Relaxed structures: HfTi3C2N2

In HfTi3C2N2, every Ti atom was replaced by Cr, Mo or W. Each began in the structure of HfTi3C2N2, and the atoms and the lattice relaxed within its symmetry.

HfTi3C2N2 (R-3m), relaxed in OFR2 (VASP):
{"group": "R-3m", "cell": {"a": 3.082, "c": 30.11}, "sites": [["C", "6c", 0, 0, 0.3796], ["Hf", "3a", 0, 0, 0], ["N", "6c", 0, 0, 0.1274], ["Ti", "3b", 0, 0, 0.5], ["Ti", "6c", 0, 0, 0.2476]]}

HfTi3C2N2 (R-3m), relaxed in HSE06 (our DFT code):
{"group": "R-3m", "cell": {"a": 3.077, "c": 30.067}, "sites": [["C", "6c", 0, 0, 0.38], ["Hf", "3a", 0, 0, 0], ["N", "6c", 0, 0, 0.1276], ["Ti", "3b", 0, 0, 0.5], ["Ti", "6c", 0, 0, 0.2478]]}

HfTi3C2N2 (R-3m), relaxed in HISS (our DFT code):
{"group": "R-3m", "cell": {"a": 3.066, "c": 29.999}, "sites": [["C", "6c", 0, 0, 0.3801], ["Hf", "3a", 0, 0, 0], ["N", "6c", 0, 0, 0.1277], ["Ti", "3b", 0, 0, 0.5], ["Ti", "6c", 0, 0, 0.248]]}

HfCr3C2N2 (R-3m), spin-polarized, not the ground state, unstable to distortion according to a learned potential, relaxed in r2SCAN (our DFT code) (doubtful):
{"group": "R-3m", "cell": {"a": 3.059, "c": 29.269}, "sites": [["C", "6c", 0, 0, 0.3812], ["Cr", "3b", 0, 0, 0.5], ["Cr", "6c", 0, 0, 0.2484], ["Hf", "3a", 0, 0, 0], ["N", "6c", 0, 0, 0.1279]]}

HfCr3C2N2 (R-3m), spin-polarized, not the ground state, unstable to distortion according to a learned potential, relaxed in HSE06 (our DFT code) (doubtful):
{"group": "R-3m", "cell": {"a": 3.071, "c": 29.286}, "sites": [["C", "6c", 0, 0, 0.3804], ["Cr", "3b", 0, 0, 0.5], ["Cr", "6c", 0, 0, 0.248], ["Hf", "3a", 0, 0, 0], ["N", "6c", 0, 0, 0.1272]]}

HfCr3C2N2 (R-3m), spin-polarized, not the ground state, unstable to distortion according to a learned potential, relaxed in HISS (our DFT code) (doubtful):
{"group": "R-3m", "cell": {"a": 3.074, "c": 29.277}, "sites": [["C", "6c", 0, 0, 0.3798], ["Cr", "3b", 0, 0, 0.5], ["Cr", "6c", 0, 0, 0.2479], ["Hf", "3a", 0, 0, 0], ["N", "6c", 0, 0, 0.1271]]}

HfMo3C2N2 (R-3m), unstable to distortion according to a learned potential, relaxed in r2SCAN (our DFT code):
{"group": "R-3m", "cell": {"a": 3.074, "c": 31.399}, "sites": [["C", "6c", 0, 0, 0.3779], ["Hf", "3a", 0, 0, 0], ["Mo", "3b", 0, 0, 0.5], ["Mo", "6c", 0, 0, 0.2507], ["N", "6c", 0, 0, 0.1275]]}

HfMo3C2N2 (R-3m), unstable to distortion according to a learned potential, relaxed in HSE06 (our DFT code):
{"group": "R-3m", "cell": {"a": 3.104, "c": 30.169}, "sites": [["C", "6c", 0, 0, 0.3794], ["Hf", "3a", 0, 0, 0], ["Mo", "3b", 0, 0, 0.5], ["Mo", "6c", 0, 0, 0.2481], ["N", "6c", 0, 0, 0.1286]]}

HfMo3C2N2 (R-3m), unstable to distortion according to a learned potential, relaxed in HISS (our DFT code) (doubtful: it relaxed to a cell whose proportions differ from the given one's by over 8%):
{"group": "R-3m", "cell": {"a": 3.163, "c": 28.815}, "sites": [["C", "6c", 0, 0, 0.3804], ["Hf", "3a", 0, 0, 0], ["Mo", "3b", 0, 0, 0.5], ["Mo", "6c", 0, 0, 0.2448], ["N", "6c", 0, 0, 0.1302]]}

HfW3C2N2 (R-3m), unstable to distortion according to a learned potential, relaxed in OFR2 (VASP):
{"group": "R-3m", "cell": {"a": 3.133, "c": 30.227}, "sites": [["C", "6c", 0, 0, 0.3794], ["Hf", "3a", 0, 0, 0], ["N", "6c", 0, 0, 0.1288], ["W", "3b", 0, 0, 0.5], ["W", "6c", 0, 0, 0.2491]]}

HfW3C2N2 (R-3m), unstable to distortion according to a learned potential, relaxed in r2SCAN (our DFT code):
{"group": "R-3m", "cell": {"a": 3.126, "c": 30.452}, "sites": [["C", "6c", 0, 0, 0.3795], ["Hf", "3a", 0, 0, 0], ["N", "6c", 0, 0, 0.1288], ["W", "3b", 0, 0, 0.5], ["W", "6c", 0, 0, 0.2494]]}

HfW3C2N2 (R-3m), unstable to distortion according to a learned potential, relaxed in HSE06 (our DFT code):
{"group": "R-3m", "cell": {"a": 3.128, "c": 29.988}, "sites": [["C", "6c", 0, 0, 0.38], ["Hf", "3a", 0, 0, 0], ["N", "6c", 0, 0, 0.1291], ["W", "3b", 0, 0, 0.5], ["W", "6c", 0, 0, 0.2481]]}

HfW3C2N2 (R-3m), unstable to distortion according to a learned potential, relaxed in HISS (our DFT code):
{"group": "R-3m", "cell": {"a": 3.118, "c": 29.836}, "sites": [["C", "6c", 0, 0, 0.38], ["Hf", "3a", 0, 0, 0], ["N", "6c", 0, 0, 0.129], ["W", "3b", 0, 0, 0.5], ["W", "6c", 0, 0, 0.2479]]}

HfW3C2N2 (R-3m), held on the lattice of HfTi3C2N2, relaxed in PBEsol (our DFT code):
{"group": "R-3m", "cell": {"a": 3.069, "c": 29.977}, "sites": [["C", "6c", 0, 0, 0.3793], ["Hf", "3a", 0, 0, 0], ["N", "6c", 0, 0, 0.1282], ["W", "3b", 0, 0, 0.5], ["W", "6c", 0, 0, 0.249]]}

HfW3C2N2 (R-3m), held on the lattice of HfTi3C2N2, relaxed in r2SCAN (our DFT code):
{"group": "R-3m", "cell": {"a": 3.09, "c": 30.198}, "sites": [["C", "6c", 0, 0, 0.3793], ["Hf", "3a", 0, 0, 0], ["N", "6c", 0, 0, 0.1284], ["W", "3b", 0, 0, 0.5], ["W", "6c", 0, 0, 0.2494]]}

HfW3C2N2 (R-3m), held on the lattice of HfTi3C2N2, relaxed in HSE06 (our DFT code):
{"group": "R-3m", "cell": {"a": 3.077, "c": 30.066}, "sites": [["C", "6c", 0, 0, 0.3796], ["Hf", "3a", 0, 0, 0], ["N", "6c", 0, 0, 0.1285], ["W", "3b", 0, 0, 0.5], ["W", "6c", 0, 0, 0.2486]]}

HfW3C2N2 (R-3m), held on the lattice of HfTi3C2N2, relaxed in HISS (our DFT code):
{"group": "R-3m", "cell": {"a": 3.066, "c": 29.997}, "sites": [["C", "6c", 0, 0, 0.3795], ["Hf", "3a", 0, 0, 0], ["N", "6c", 0, 0, 0.1283], ["W", "3b", 0, 0, 0.5], ["W", "6c", 0, 0, 0.2485]]}
